Relaxed structures: YInZnS3

In YInZnS3, one Zn atom in 6 was replaced by Al or Cd. All runs used one cell of 36 atoms, in which the atoms and the lattice relaxed.

YInZnS3 (Cmcm), relaxed in r2SCAN:
{"group": "Cmcm", "cell": {"a": 3.947, "b": 14.128, "c": 10.555}, "sites": [["In", "4c", 0, 0.251, 0.75], ["S", "4c", 0, 0.0611, 0.25], ["S", "8f", 0, 0.3751, 0.0658], ["Y", "4a", 0, 0, 0], ["Zn", "4c", 0, 0.4625, 0.25]]}

YInZnS3 (Cmcm), relaxed in PBEsol:
{"group": "Cmcm", "cell": {"a": 3.889, "b": 13.788, "c": 10.377}, "sites": [["In", "4c", 0, 0.2507, 0.75], ["S", "4c", 0, 0.0647, 0.25], ["S", "8f", 0, 0.3717, 0.0647], ["Y", "4a", 0, 0, 0], ["Zn", "4c", 0, 0.4631, 0.25]]}

YInZnS3 (Cmcm), relaxed in r2SCAN+rVV10:
{"group": "Cmcm", "cell": {"a": 3.931, "b": 13.848, "c": 10.485}, "sites": [["In", "4c", 0, 0.2541, 0.75], ["S", "4c", 0, 0.0612, 0.25], ["S", "8f", 0, 0.3718, 0.0638], ["Y", "4a", 0, 0, 0], ["Zn", "4c", 0, 0.4596, 0.25]]}

YInZnS3 (Cmcm), relaxed in HISS:
{"group": "Cmcm", "cell": {"a": 3.951, "b": 14.211, "c": 10.555}, "sites": [["In", "4c", 0, 0.2524, 0.75], ["S", "4c", 0, 0.0599, 0.25], ["S", "8f", 0, 0.3772, 0.0654], ["Y", "4a", 0, 0, 0], ["Zn", "4c", 0, 0.4628, 0.25]]}

Al substituting for Zn in YInZnS3 (Cmcm), 1 in 6, relaxed in r2SCAN:
{"group": "Amm2", "cell": {"a": 10.601, "b": 11.783, "c": 14.692}, "sites": [["Al", "2a", 0, 0, 0.7792], ["In", "2a", 0, 0, 0.0699], ["In", "2b", 0.5, 0, 0.5783], ["In", "4d", 0, 0.2264, 0.5854], ["In", "4e", 0.5, 0.1637, 0.0805], ["S", "2a", 0, 0, 0.3948], ["S", "2b", 0.5, 0, 0.2798], ["S", "4c", 0.1883, 0, 0.713], ["S", "4c", 0.3178, 0, 0.9558], ["S", "4d", 0, 0.1553, 0.8774], ["S", "4e", 0.5, 0.1664, 0.7742], ["S", "8f", 0.1897, 0.1638, 0.2176], ["S", "8f", 0.3185, 0.1701, 0.4587], ["Y", "4c", 0.2497, 0, 0.3412], ["Y", "8f", 0.2546, 0.1677, 0.8342], ["Zn", "2b", 0.5, 0, 0.8697], ["Zn", "4d", 0, 0.1597, 0.2941], ["Zn", "4e", 0.5, 0.1673, 0.3714]]}

Al substituting for Zn in YInZnS3 (Cmcm), 1 in 6, relaxed in PBEsol:
{"group": "Amm2", "cell": {"a": 10.409, "b": 11.596, "c": 13.877}, "sites": [["Al", "2a", 0, 0, 0.7929], ["In", "2a", 0, 0, 0.0852], ["In", "2b", 0.5, 0, 0.5808], ["In", "4d", 0, 0.1744, 0.58], ["In", "4e", 0.5, 0.1648, 0.0857], ["S", "2a", 0, 0, 0.3972], ["S", "2b", 0.5, 0, 0.2707], ["S", "4c", 0.1811, 0, 0.7063], ["S", "4c", 0.3135, 0, 0.962], ["S", "4d", 0, 0.1602, 0.8923], ["S", "4e", 0.5, 0.1666, 0.7684], ["S", "8f", 0.1878, 0.1673, 0.2049], ["S", "8f", 0.3127, 0.1662, 0.4632], ["Y", "4c", 0.2497, 0, 0.3335], ["Y", "8f", 0.2554, 0.169, 0.8351], ["Zn", "2b", 0.5, 0, 0.8725], ["Zn", "4d", 0, 0.1654, 0.2922], ["Zn", "4e", 0.5, 0.1659, 0.3738]]}

Cd substituting for Zn in YInZnS3 (Cmcm), 1 in 6, relaxed in r2SCAN:
{"group": "Amm2", "cell": {"a": 10.594, "b": 11.916, "c": 14.064}, "sites": [["Cd", "2a", 0, 0, 0.7849], ["In", "2a", 0, 0, 0.0841], ["In", "2b", 0.5, 0, 0.5919], ["In", "4d", 0, 0.1716, 0.5747], ["In", "4e", 0.5, 0.167, 0.0854], ["S", "2a", 0, 0, 0.3946], ["S", "2b", 0.5, 0, 0.2731], ["S", "4c", 0.2072, 0, 0.7049], ["S", "4c", 0.3153, 0, 0.9589], ["S", "4d", 0, 0.1748, 0.8972], ["S", "4e", 0.5, 0.1682, 0.7743], ["S", "8f", 0.1841, 0.166, 0.2082], ["S", "8f", 0.3155, 0.166, 0.459], ["Y", "4c", 0.2504, 0, 0.3337], ["Y", "8f", 0.2519, 0.1677, 0.834], ["Zn", "2b", 0.5, 0, 0.8722], ["Zn", "4d", 0, 0.1648, 0.2951], ["Zn", "4e", 0.5, 0.165, 0.3729]]}

Cd substituting for Zn in YInZnS3 (Cmcm), 1 in 6, relaxed in PBEsol:
{"group": "Amm2", "cell": {"a": 10.409, "b": 11.742, "c": 13.734}, "sites": [["Cd", "2a", 0, 0, 0.7882], ["In", "2a", 0, 0, 0.0829], ["In", "2b", 0.5, 0, 0.589], ["In", "4d", 0, 0.169, 0.5795], ["In", "4e", 0.5, 0.1674, 0.0845], ["S", "2a", 0, 0, 0.398], ["S", "2b", 0.5, 0, 0.2684], ["S", "4c", 0.2072, 0, 0.7015], ["S", "4c", 0.3143, 0, 0.9622], ["S", "4d", 0, 0.1751, 0.9015], ["S", "4e", 0.5, 0.168, 0.7702], ["S", "8f", 0.1851, 0.1666, 0.2046], ["S", "8f", 0.3148, 0.1655, 0.4621], ["Y", "4c", 0.2503, 0, 0.3331], ["Y", "8f", 0.2516, 0.1678, 0.8342], ["Zn", "2b", 0.5, 0, 0.871], ["Zn", "4d", 0, 0.1646, 0.2958], ["Zn", "4e", 0.5, 0.1652, 0.3712]]}

Cd substituting for Zn in YInZnS3 (Cmcm), 1 in 6, relaxed in r2SCAN+rVV10:
{"group": "Amm2", "cell": {"a": 10.526, "b": 11.865, "c": 13.791}, "sites": [["Cd", "2a", 0, 0, 0.7813], ["In", "2a", 0, 0, 0.0798], ["In", "2b", 0.5, 0, 0.5935], ["In", "4d", 0, 0.1708, 0.5738], ["In", "4e", 0.5, 0.1675, 0.0884], ["S", "2a", 0, 0, 0.3945], ["S", "2b", 0.5, 0, 0.2724], ["S", "4c", 0.2097, 0, 0.702], ["S", "4c", 0.3134, 0, 0.9625], ["S", "4d", 0, 0.1746, 0.8975], ["S", "4e", 0.5, 0.1681, 0.7744], ["S", "8f", 0.1859, 0.1665, 0.2047], ["S", "8f", 0.3137, 0.1656, 0.4621], ["Y", "4c", 0.2503, 0, 0.3332], ["Y", "8f", 0.2517, 0.1677, 0.8343], ["Zn", "2b", 0.5, 0, 0.8751], ["Zn", "4d", 0, 0.1648, 0.2923], ["Zn", "4e", 0.5, 0.1651, 0.3753]]}

Cd substituting for Zn in YInZnS3 (Cmcm), 1 in 6, relaxed in HISS:
{"group": "Amm2", "cell": {"a": 10.592, "b": 11.926, "c": 14.16}, "sites": [["Cd", "2a", 0, 0, 0.7857], ["In", "2a", 0, 0, 0.0826], ["In", "2b", 0.5, 0, 0.5941], ["In", "4d", 0, 0.1709, 0.5721], ["In", "4e", 0.5, 0.1668, 0.0873], ["S", "2a", 0, 0, 0.3932], ["S", "2b", 0.5, 0, 0.2746], ["S", "4c", 0.2063, 0, 0.7072], ["S", "4c", 0.3148, 0, 0.9568], ["S", "4d", 0, 0.1742, 0.8956], ["S", "4e", 0.5, 0.1682, 0.7756], ["S", "8f", 0.1848, 0.1659, 0.2103], ["S", "8f", 0.3148, 0.1662, 0.457], ["Y", "4c", 0.2504, 0, 0.3338], ["Y", "8f", 0.2519, 0.1678, 0.8339], ["Zn", "2b", 0.5, 0, 0.8722], ["Zn", "4d", 0, 0.1651, 0.2948], ["Zn", "4e", 0.5, 0.1651, 0.3731]]}
